Relaxed structures: PbS

Biaxial strain was applied to PbS in the (0001) plane. Positive strain is tensile. The atoms and the rest of the lattice relaxed, so that the only stress is the imposed one.

PbS (P63mc), -2% biaxial strain in the (0001) plane, relaxed in r2SCAN+rVV10 (VASP):
{"group": "P6_3mc", "cell": {"a": 3.899, "c": 17.774}, "sites": [["Pb", "2a", 0, 0, 0.4748], ["Pb", "2b", "1/3", "2/3", 0.1533], ["S", "2b", "1/3", "2/3", 0.3943], ["S", "2b", "1/3", "2/3", 0.7338]]}

PbS (P63mc), -2% biaxial strain in the (0001) plane, relaxed in rev-vdW-DF2 (VASP):
{"group": "P6_3mc", "cell": {"a": 3.934, "c": 17.412}, "sites": [["Pb", "2a", 0, 0, 0.4752], ["Pb", "2b", "1/3", "2/3", 0.1529], ["S", "2b", "1/3", "2/3", 0.3926], ["S", "2b", "1/3", "2/3", 0.7355]]}

PbS (P63mc), -1% biaxial strain in the (0001) plane, relaxed in r2SCAN+rVV10 (VASP):
{"group": "P6_3mc", "cell": {"a": 3.939, "c": 17.476}, "sites": [["Pb", "2a", 0, 0, 0.4757], ["Pb", "2b", "1/3", "2/3", 0.1524], ["S", "2b", "1/3", "2/3", 0.3952], ["S", "2b", "1/3", "2/3", 0.733]]}

PbS (P63mc), -1% biaxial strain in the (0001) plane, relaxed in rev-vdW-DF2 (VASP):
{"group": "P6_3mc", "cell": {"a": 3.974, "c": 17.146}, "sites": [["Pb", "2a", 0, 0, 0.4758], ["Pb", "2b", "1/3", "2/3", 0.1523], ["S", "2b", "1/3", "2/3", 0.3933], ["S", "2b", "1/3", "2/3", 0.7348]]}

PbS (P63mc), +1% biaxial strain in the (0001) plane, relaxed in r2SCAN+rVV10 (VASP):
{"group": "P6_3mc", "cell": {"a": 4.018, "c": 16.92}, "sites": [["Pb", "2a", 0, 0, 0.477], ["Pb", "2b", "1/3", "2/3", 0.1512], ["S", "2b", "1/3", "2/3", 0.3965], ["S", "2b", "1/3", "2/3", 0.7316]]}

PbS (P63mc), +1% biaxial strain in the (0001) plane, relaxed in rev-vdW-DF2 (VASP):
{"group": "P6_3mc", "cell": {"a": 4.054, "c": 16.652}, "sites": [["Pb", "2a", 0, 0, 0.4766], ["Pb", "2b", "1/3", "2/3", 0.1515], ["S", "2b", "1/3", "2/3", 0.3944], ["S", "2b", "1/3", "2/3", 0.7338]]}

PbS (P63mc), +2% biaxial strain in the (0001) plane, relaxed in r2SCAN+rVV10 (VASP):
{"group": "P6_3mc", "cell": {"a": 4.058, "c": 16.665}, "sites": [["Pb", "2a", 0, 0, 0.4774], ["Pb", "2b", "1/3", "2/3", 0.1508], ["S", "2b", "1/3", "2/3", 0.3971], ["S", "2b", "1/3", "2/3", 0.731]]}

PbS (P63mc), +2% biaxial strain in the (0001) plane, relaxed in rev-vdW-DF2 (VASP):
{"group": "P6_3mc", "cell": {"a": 4.094, "c": 16.419}, "sites": [["Pb", "2a", 0, 0, 0.4767], ["Pb", "2b", "1/3", "2/3", 0.1515], ["S", "2b", "1/3", "2/3", 0.3948], ["S", "2b", "1/3", "2/3", 0.7334]]}

PbS (P63mc), +2% biaxial strain in the (0001) plane, other dimensions held, relaxed in r2SCAN+rVV10 (VASP):
{"group": "P6_3mc", "cell": {"a": 4.058, "c": 17.187}, "sites": [["Pb", "2a", 0, 0, 0.4771], ["Pb", "2b", "1/3", "2/3", 0.1511], ["S", "2b", "1/3", "2/3", 0.3989], ["S", "2b", "1/3", "2/3", 0.7293]]}

PbS (P63mc), +2% biaxial strain in the (0001) plane, other dimensions held, relaxed in rev-vdW-DF2 (VASP):
{"group": "P6_3mc", "cell": {"a": 4.094, "c": 16.892}, "sites": [["Pb", "2a", 0, 0, 0.4766], ["Pb", "2b", "1/3", "2/3", 0.1516], ["S", "2b", "1/3", "2/3", 0.3966], ["S", "2b", "1/3", "2/3", 0.7316]]}
